Relaxed structures: InCu3O2

One point defect at a time was put into InCu3O2: Cu vacancy; O interstitial. The perfect cell has 24 atoms. Its lattice was held, and the atoms relaxed.

A neutral Cu vacancy in InCu3O2 (R-3m), 24-atom cell, relaxed in PBE (VASP):
{"group": "C2/m", "cell": {"a": 9.478, "b": 11.874, "c": 7.596, "beta": 110.82}, "sites": [["Cu", "2c", 0, 0, 0.5], ["Cu", "4e", 0.25, 0.25, 0], ["Cu", "8j", 0.1177, 0.1225, 0.2452], ["Cu", "8j", 0.1276, 0.3736, 0.2421], ["In", "4h", 0, 0.2681, 0.5], ["In", "4i", 0.2183, 0.5, 0.9654], ["O", "4i", 0.0008, 0, 0.2576], ["O", "4i", 0.0181, 0.5, 0.2468], ["O", "8j", 0.2393, 0.2448, 0.2397]]}
